Relaxed structures: PbSnSSe

In PbSnSSe, every Pb atom was replaced by Zn or Ge. Each began in the structure of PbSnSSe, and the atoms and the lattice relaxed within its symmetry.

PbSnSSe (Cm), relaxed in vdW-DF3-opt1 (Quantum ESPRESSO):
{"group": "Cm", "cell": {"a": 14.342, "b": 4.152, "c": 8.606, "beta": 126.09}, "sites": [["Pb", "2a", 0.1193, 0, 0.0046], ["Pb", "2a", 0.3793, 0.5, 0.5139], ["S", "2a", 0.3534, 0, 0.2108], ["S", "2a", 0.3566, 0, 0.7185], ["Se", "2a", 0.1376, 0.5, 0.2584], ["Se", "2a", 0.143, 0.5, 0.7532], ["Sn", "2a", 0.1343, 0, 0.5134], ["Sn", "2a", 0.3765, 0.5, 0.0272]]}

PbSnSSe (Cm), relaxed in r2SCAN0 (our DFT code):
{"group": "Cm", "cell": {"a": 14.836, "b": 4.109, "c": 9.097, "beta": 126.61}, "sites": [["Pb", "2a", 0.1246, 0, 0.4833], ["Pb", "2a", 0.3831, 0.5, 0.9843], ["S", "2a", 0.1497, 0.5, 0.3047], ["S", "2a", 0.1571, 0.5, 0.8095], ["Se", "2a", 0.3452, 0, 0.2452], ["Se", "2a", 0.3559, 0, 0.7461], ["Sn", "2a", 0.1241, 0, 0.9588], ["Sn", "2a", 0.3604, 0.5, 0.4681]]}

ZnSnSSe (Cm), relaxed in r2SCAN (our DFT code):
{"group": "Cm", "cell": {"a": 14.979, "b": 3.857, "c": 9.527, "beta": 120.74}, "sites": [["S", "2a", 0.1243, 0.5, 0.4701], ["S", "2a", 0.1842, 0.5, 0.0192], ["Se", "2a", 0.3325, 0, 0.4374], ["Se", "2a", 0.359, 0, 0.8679], ["Sn", "2a", 0.1158, 0, 0.2773], ["Sn", "2a", 0.3744, 0.5, 0.2821], ["Zn", "2a", 0.2306, 0, 0.9435], ["Zn", "2a", 0.2791, 0.5, 0.7026]]}

GeSnSSe (Cm), relaxed in PBEsol (our DFT code):
{"group": "Cm", "cell": {"a": 13.796, "b": 3.961, "c": 8.344, "beta": 126.57}, "sites": [["Ge", "2a", 0.1382, 0, 0.0259], ["Ge", "2a", 0.3719, 0.5, 0.5254], ["S", "2a", 0.3516, 0, 0.6931], ["S", "2a", 0.3526, 0, 0.2153], ["Se", "2a", 0.1367, 0.5, 0.756], ["Se", "2a", 0.1461, 0.5, 0.2427], ["Sn", "2a", 0.119, 0, 0.5096], ["Sn", "2a", 0.3839, 0.5, 0.032]]}

GeSnSSe (Cm), relaxed in vdW-DF3-opt1 (Quantum ESPRESSO):
{"group": "Cm", "cell": {"a": 13.955, "b": 3.96, "c": 8.476, "beta": 126.81}, "sites": [["Ge", "2a", 0.1294, 0, 0.4737], ["Ge", "2a", 0.361, 0.5, 0.9702], ["S", "2a", 0.1485, 0.5, 0.7879], ["S", "2a", 0.1497, 0.5, 0.3101], ["Se", "2a", 0.3519, 0, 0.7576], ["Se", "2a", 0.3614, 0, 0.2454], ["Sn", "2a", 0.117, 0, 0.9669], ["Sn", "2a", 0.3811, 0.5, 0.4881]]}

GeSnSSe (Cm), relaxed in r2SCAN (our DFT code) (doubtful: it relaxed to a cell whose proportions differ from the given one's by over 8%):
{"group": "Cm", "cell": {"a": 14.691, "b": 3.896, "c": 9.102, "beta": 128.15}, "sites": [["Ge", "2a", 0.1325, 0, 0.7967], ["Ge", "2a", 0.3581, 0.5, 0.7564], ["S", "2a", 0.1547, 0.5, 0.5088], ["S", "2a", 0.1586, 0.5, 0.9905], ["Se", "2a", 0.3448, 0, 0.931], ["Se", "2a", 0.3537, 0, 0.4571], ["Sn", "2a", 0.1192, 0, 0.2826], ["Sn", "2a", 0.3785, 0.5, 0.2769]]}

GeSnSSe (Cm), relaxed in HSE06 (our DFT code) (doubtful: it relaxed to a cell whose proportions differ from the given one's by over 8%):
{"group": "Cm", "cell": {"a": 14.524, "b": 3.9, "c": 8.978, "beta": 127.51}, "sites": [["Ge", "2a", 0.1328, 0, 0.4719], ["Ge", "2a", 0.3582, 0.5, 0.9606], ["S", "2a", 0.1538, 0.5, 0.7998], ["S", "2a", 0.1595, 0.5, 0.3284], ["Se", "2a", 0.3452, 0, 0.7568], ["Se", "2a", 0.3529, 0, 0.2454], ["Sn", "2a", 0.1181, 0, 0.9577], ["Sn", "2a", 0.3796, 0.5, 0.4795]]}

GeSnSSe (Cm), relaxed in LDA (CP2K):
{"group": "Cm", "cell": {"a": 13.749, "b": 3.926, "c": 8.337, "beta": 127.23}, "sites": [["Ge", "2a", 0.1264, 0, 0.781], ["Ge", "2a", 0.3641, 0.5, 0.7523], ["S", "2a", 0.1463, 0.5, 0.9872], ["S", "2a", 0.1492, 0.5, 0.5134], ["Se", "2a", 0.3543, 0, 0.948], ["Se", "2a", 0.3647, 0, 0.48], ["Sn", "2a", 0.1163, 0, 0.2695], ["Sn", "2a", 0.3787, 0.5, 0.2686]]}
